Computed properties of Ge4S3Se (C2/m)

Ge4S3Se was derived from Pb4S3Se (C2/m; itself made from PbS by substitution) by replacing Pb by Ge.

Method
The geometry is from r2SCAN (VASP, 500 eV cutoff) under symmetry constraints. Values from PBE (VASP) and the machine-learned potential SevenNet-l3i5 follow a separate relaxation.

Computing times, on virtual CPUs of a shared server
Method | k-points | One run
r2SCAN (VASP) | 11×11×6 | 2.5 min on 16 CPUs
PBE (VASP) | 11×11×6 | 3.5 min on 8 CPUs
SevenNet-l3i5 | n/a | under 1 s on 1 CPU
One run is the wall time to compute the 8-atom cell from scratch, at fixed geometry with those k-points, plus any analysis of its bands, orbitals and charges, which differs between methods.

A machine-learned potential finds that this structure, once disturbed, distorts and gains at least 23 meV per atom. The formation energy's elemental references include the S8 molecule.

Properties
Formation energy (eV/atom): r2SCAN gives −0.140, PBE gives −0.198, SevenNet-l3i5 gives −0.188
Volume per atom (Å³): r2SCAN gives 20.21, PBE gives 20.72, SevenNet-l3i5 gives 20.91

It has no band gap in r2SCAN.

Stability
At 0 K, SevenNet-l3i5 finds it unstable, with imaginary vibration at the zone centre (down to 115i cm⁻¹).

Structure
The crystal is monoclinic (C2/m). Its primitive cell in extended XYZ format, in Å:
8
Lattice="6.3879 -1.9268 0.0031 6.3879 1.9268 0.0031 -1.1583 0 6.5676" pbc="T T T"
S 9.255 0 1.644
S 5.809 0 3.287
S 2.363 0 4.93
Se 0 0 0
Ge 7.034 0 5.726
Ge 4.584 0 0.848
Ge 1.162 0 2.505
Ge 10.456 0 4.069